Relaxed structures: HgZnSTe

Biaxial strain was applied to HgZnSTe in the (001) plane. Positive strain is tensile. Indices refer to the conventional cell of the ordered crystal (Pmm2). The atoms and the rest of the lattice relaxed, so that the only stress is the imposed one.

HgZnSTe (Pmm2), -0.8% biaxial strain in the (001) plane, relaxed in PBE (VASP):
{"group": "Pmm2", "cell": {"a": 4.196, "b": 4.298, "c": 6.17}, "sites": [["Hg", "1d", 0.5, 0.5, 0.9705], ["S", "1c", 0.5, 0, 0.7257], ["Te", "1b", 0, 0.5, 0.2765], ["Zn", "1a", 0, 0, 0.5273]]}

HgZnSTe (Pmm2), +0.8% biaxial strain in the (001) plane, relaxed in PBE (VASP):
{"group": "Pmm2", "cell": {"a": 4.264, "b": 4.367, "c": 6.047}, "sites": [["Hg", "1d", 0.5, 0.5, 0.9699], ["S", "1c", 0.5, 0, 0.7255], ["Te", "1b", 0, 0.5, 0.2769], ["Zn", "1a", 0, 0, 0.5277]]}

HgZnSTe (Pmm2), +1.6% biaxial strain in the (001) plane, relaxed in PBE (VASP):
{"group": "Pmm2", "cell": {"a": 4.298, "b": 4.402, "c": 5.985}, "sites": [["Hg", "1d", 0.5, 0.5, 0.9697], ["S", "1c", 0.5, 0, 0.7253], ["Te", "1b", 0, 0.5, 0.2771], ["Zn", "1a", 0, 0, 0.5279]]}

HgZnSTe (Pmm2), +1.6% biaxial strain in the (001) plane, other dimensions held, relaxed in PBE (VASP):
{"group": "Pmm2", "cell": {"a": 4.298, "b": 4.402, "c": 6.108}, "sites": [["Hg", "1d", 0.5, 0.5, 0.9708], ["S", "1c", 0.5, 0, 0.7255], ["Te", "1b", 0, 0.5, 0.2765], ["Zn", "1a", 0, 0, 0.5272]]}
